Relaxed structures: AgCuAl2

The amount of In in AgCuAl2 was varied, by putting it in place of one Ag atom in cells of 36 and 16 atoms. In each cell the atoms and the lattice relaxed.

In substituting for Ag in AgCuAl2 (P-6m2), 11.1% In, relaxed in PBEsol:
{"group": "P-6m2", "cell": {"a": 8.643, "c": 8.386}, "sites": [["Ag", "1d", "1/3", "2/3", 0.5], ["Ag", "1f", "2/3", "1/3", 0.5], ["Ag", "6m", 0.0014, 0.3345, 0.5], ["Al", "6n", 0.1121, 0.5561, 0.2325], ["Al", "6n", 0.1151, 0.2301, 0.2172], ["Al", "6n", 0.4451, 0.2225, 0.2363], ["Cu", "1a", 0, 0, 0], ["Cu", "1c", "1/3", "2/3", 0], ["Cu", "1e", "2/3", "1/3", 0], ["Cu", "6l", 0.3522, 0.0141, 0], ["In", "1b", 0, 0, 0.5]]}

In substituting for Ag in AgCuAl2 (P-6m2), 25% In, relaxed in PBEsol:
{"group": "P-6m2", "cell": {"a": 5.783, "c": 8.514}, "sites": [["Ag", "3k", 0.0024, 0.5012, 0.5], ["Al", "2i", "2/3", "1/3", 0.2387], ["Al", "6n", 0.1702, 0.3404, 0.2207], ["Cu", "1a", 0, 0, 0], ["Cu", "3j", 0.5124, 0.0247, 0], ["In", "1b", 0, 0, 0.5]]}
